Relaxed structures: TaNbV2O10

Biaxial strain was applied to TaNbV2O10 in the (100) plane. Positive strain is tensile. Indices refer to the conventional cell of the ordered crystal (Pm). The atoms and the rest of the lattice relaxed, so that the only stress is the imposed one.

TaNbV2O10 (Pm), -2.4% biaxial strain in the (100) plane, relaxed in r2SCAN:
{"group": "Pm", "cell": {"a": 4.088, "b": 3.624, "c": 12.051, "beta": 90.01}, "sites": [["Nb", "1b", 0.0976, 0.5, 0.6474], ["O", "1a", 0.0001, 0, 0.6899], ["O", "1a", 0.0151, 0, 0.3222], ["O", "1a", 0.4723, 0, 0.145], ["O", "1a", 0.4965, 0, 0.8503], ["O", "1a", 0.9838, 0, 0.992], ["O", "1b", 0.0143, 0.5, 0.4923], ["O", "1b", 0.5027, 0.5, 0.3514], ["O", "1b", 0.5267, 0.5, 0.6448], ["O", "1b", 0.9841, 0.5, 0.8227], ["O", "1b", 0.9986, 0.5, 0.1899], ["Ta", "1a", 0.9089, 0, 0.1474], ["V", "1a", 0.8828, 0, 0.8522], ["V", "1b", 0.1166, 0.5, 0.3526]]}

TaNbV2O10 (Pm), -2.4% biaxial strain in the (100) plane, relaxed in PBEsol:
{"group": "Pm", "cell": {"a": 4.051, "b": 3.622, "c": 12.052, "beta": 90.01}, "sites": [["Nb", "1b", 0.0942, 0.5, 0.6477], ["O", "1a", 0.0157, 0, 0.3224], ["O", "1a", 0.4696, 0, 0.1447], ["O", "1a", 0.4923, 0, 0.8498], ["O", "1a", 0.9829, 0, 0.9918], ["O", "1a", 0.9995, 0, 0.69], ["O", "1b", 0.0152, 0.5, 0.4925], ["O", "1b", 0.5066, 0.5, 0.3513], ["O", "1b", 0.5293, 0.5, 0.6449], ["O", "1b", 0.9835, 0.5, 0.8225], ["O", "1b", 0.9992, 0.5, 0.1906], ["Ta", "1a", 0.913, 0, 0.1474], ["V", "1a", 0.8838, 0, 0.8518], ["V", "1b", 0.1152, 0.5, 0.3527]]}

TaNbV2O10 (Pm), -1.2% biaxial strain in the (100) plane, relaxed in r2SCAN (doubtful: two programs disagree under PBEsol):
{"group": "Pm", "cell": {"a": 4.024, "b": 3.669, "c": 12.199, "beta": 90.02}, "sites": [["Nb", "1b", 0.085, 0.5, 0.6476], ["O", "1a", 0.0024, 0, 0.6903], ["O", "1a", 0.012, 0, 0.3215], ["O", "1a", 0.4757, 0, 0.1447], ["O", "1a", 0.4995, 0, 0.8499], ["O", "1a", 0.9858, 0, 0.9921], ["O", "1b", 0.0122, 0.5, 0.4923], ["O", "1b", 0.4993, 0.5, 0.3508], ["O", "1b", 0.5232, 0.5, 0.6447], ["O", "1b", 0.9872, 0.5, 0.8221], ["O", "1b", 0.9961, 0.5, 0.1902], ["Ta", "1a", 0.9227, 0, 0.1475], ["V", "1a", 0.8926, 0, 0.8529], ["V", "1b", 0.1063, 0.5, 0.3532]]}

TaNbV2O10 (Pm), -1.2% biaxial strain in the (100) plane, relaxed in PBEsol (doubtful: two programs disagree under PBEsol):
{"group": "Pm", "cell": {"a": 3.993, "b": 3.667, "c": 12.2, "beta": 90.01}, "sites": [["Nb", "1b", 0.081, 0.5, 0.6479], ["O", "1a", 0.0024, 0, 0.6905], ["O", "1a", 0.0123, 0, 0.3217], ["O", "1a", 0.4737, 0, 0.1443], ["O", "1a", 0.4962, 0, 0.8493], ["O", "1a", 0.9847, 0, 0.9919], ["O", "1b", 0.0132, 0.5, 0.4926], ["O", "1b", 0.5024, 0.5, 0.3507], ["O", "1b", 0.525, 0.5, 0.6445], ["O", "1b", 0.9868, 0.5, 0.822], ["O", "1b", 0.9959, 0.5, 0.1909], ["Ta", "1a", 0.9276, 0, 0.1476], ["V", "1a", 0.8942, 0, 0.8526], ["V", "1b", 0.1046, 0.5, 0.3534]]}

TaNbV2O10 (Pm), +1.2% biaxial strain in the (100) plane, relaxed in r2SCAN (doubtful: two programs disagree under PBEsol):
{"group": "Pm", "cell": {"a": 3.932, "b": 3.758, "c": 12.496, "beta": 90.02}, "sites": [["Nb", "1b", 0.0641, 0.5, 0.6497], ["O", "1a", 0.0051, 0, 0.3195], ["O", "1a", 0.0061, 0, 0.6902], ["O", "1a", 0.4816, 0, 0.1433], ["O", "1a", 0.5065, 0, 0.8494], ["O", "1a", 0.9881, 0, 0.9922], ["O", "1b", 0.0094, 0.5, 0.4922], ["O", "1b", 0.4914, 0.5, 0.3499], ["O", "1b", 0.5168, 0.5, 0.6431], ["O", "1b", 0.9919, 0.5, 0.1898], ["O", "1b", 0.9938, 0.5, 0.8204], ["Ta", "1a", 0.9471, 0, 0.1495], ["V", "1a", 0.9104, 0, 0.8554], ["V", "1b", 0.0877, 0.5, 0.3554]]}

TaNbV2O10 (Pm), +1.2% biaxial strain in the (100) plane, relaxed in PBEsol (doubtful: two programs disagree under PBEsol):
{"group": "Pm", "cell": {"a": 3.904, "b": 3.756, "c": 12.497, "beta": 90.02}, "sites": [["Nb", "1b", 0.0585, 0.5, 0.6503], ["O", "1a", 0.0051, 0, 0.3196], ["O", "1a", 0.0061, 0, 0.6904], ["O", "1a", 0.481, 0, 0.142], ["O", "1a", 0.5031, 0, 0.849], ["O", "1a", 0.9871, 0, 0.9921], ["O", "1b", 0.01, 0.5, 0.4925], ["O", "1b", 0.4942, 0.5, 0.35], ["O", "1b", 0.5178, 0.5, 0.6422], ["O", "1b", 0.9914, 0.5, 0.1905], ["O", "1b", 0.9934, 0.5, 0.8201], ["Ta", "1a", 0.9549, 0, 0.15], ["V", "1a", 0.9122, 0, 0.8554], ["V", "1b", 0.0852, 0.5, 0.3559]]}

TaNbV2O10 (Pm), +2.4% biaxial strain in the (100) plane, relaxed in r2SCAN (doubtful: two programs disagree under PBEsol):
{"group": "Pm", "cell": {"a": 3.883, "b": 3.802, "c": 12.644, "beta": 90.02}, "sites": [["Nb", "1b", 0.0541, 0.5, 0.6527], ["O", "1a", 0.0013, 0, 0.3181], ["O", "1a", 0.0077, 0, 0.6897], ["O", "1a", 0.4831, 0, 0.141], ["O", "1a", 0.5084, 0, 0.849], ["O", "1a", 0.9881, 0, 0.9919], ["O", "1b", 0.0086, 0.5, 0.4917], ["O", "1b", 0.4887, 0.5, 0.3492], ["O", "1b", 0.5149, 0.5, 0.6406], ["O", "1b", 0.9897, 0.5, 0.1892], ["O", "1b", 0.9974, 0.5, 0.8192], ["Ta", "1a", 0.9606, 0, 0.1524], ["V", "1a", 0.9188, 0, 0.8578], ["V", "1b", 0.0785, 0.5, 0.3576]]}

TaNbV2O10 (Pm), +2.4% biaxial strain in the (100) plane, relaxed in PBEsol (doubtful: two programs disagree under PBEsol):
{"group": "Pm", "cell": {"a": 3.849, "b": 3.8, "c": 12.645, "beta": 90.02}, "sites": [["Nb", "1b", 0.0454, 0.5, 0.6541], ["O", "1a", 0.0016, 0, 0.3183], ["O", "1a", 0.0073, 0, 0.6899], ["O", "1a", 0.4835, 0, 0.1386], ["O", "1a", 0.5043, 0, 0.8485], ["O", "1a", 0.9871, 0, 0.9917], ["O", "1b", 0.0091, 0.5, 0.4919], ["O", "1b", 0.4922, 0.5, 0.3492], ["O", "1b", 0.515, 0.5, 0.6387], ["O", "1b", 0.989, 0.5, 0.1898], ["O", "1b", 0.997, 0.5, 0.819], ["Ta", "1a", 0.972, 0, 0.1536], ["V", "1a", 0.9211, 0, 0.8581], ["V", "1b", 0.0755, 0.5, 0.3584]]}

TaNbV2O10 (Pm), +2.4% biaxial strain in the (100) plane, other dimensions held, relaxed in r2SCAN (doubtful: two programs disagree under PBEsol):
{"group": "Pm", "cell": {"a": 3.974, "b": 3.802, "c": 12.644, "beta": 90.02}, "sites": [["Nb", "1b", 0.0646, 0.5, 0.6509], ["O", "1a", 0.0022, 0, 0.3178], ["O", "1a", 0.008, 0, 0.6895], ["O", "1a", 0.4859, 0, 0.1437], ["O", "1a", 0.5163, 0, 0.8498], ["O", "1a", 0.9894, 0, 0.9921], ["O", "1b", 0.0087, 0.5, 0.4916], ["O", "1b", 0.4823, 0.5, 0.3499], ["O", "1b", 0.5114, 0.5, 0.6434], ["O", "1b", 0.9908, 0.5, 0.1888], ["O", "1b", 0.997, 0.5, 0.8189], ["Ta", "1a", 0.9445, 0, 0.1507], ["V", "1a", 0.9157, 0, 0.8566], ["V", "1b", 0.0831, 0.5, 0.3562]]}

TaNbV2O10 (Pm), +2.4% biaxial strain in the (100) plane, other dimensions held, relaxed in PBEsol (doubtful: two programs disagree under PBEsol):
{"group": "Pm", "cell": {"a": 3.946, "b": 3.8, "c": 12.645, "beta": 90.02}, "sites": [["Nb", "1b", 0.0595, 0.5, 0.6515], ["O", "1a", 0.0023, 0, 0.3179], ["O", "1a", 0.008, 0, 0.6896], ["O", "1a", 0.4846, 0, 0.1426], ["O", "1a", 0.5131, 0, 0.8495], ["O", "1a", 0.9886, 0, 0.9919], ["O", "1b", 0.0092, 0.5, 0.492], ["O", "1b", 0.485, 0.5, 0.35], ["O", "1b", 0.5127, 0.5, 0.6427], ["O", "1b", 0.9904, 0.5, 0.1893], ["O", "1b", 0.9967, 0.5, 0.8187], ["Ta", "1a", 0.9517, 0, 0.1512], ["V", "1a", 0.9175, 0, 0.8565], ["V", "1b", 0.0807, 0.5, 0.3567]]}
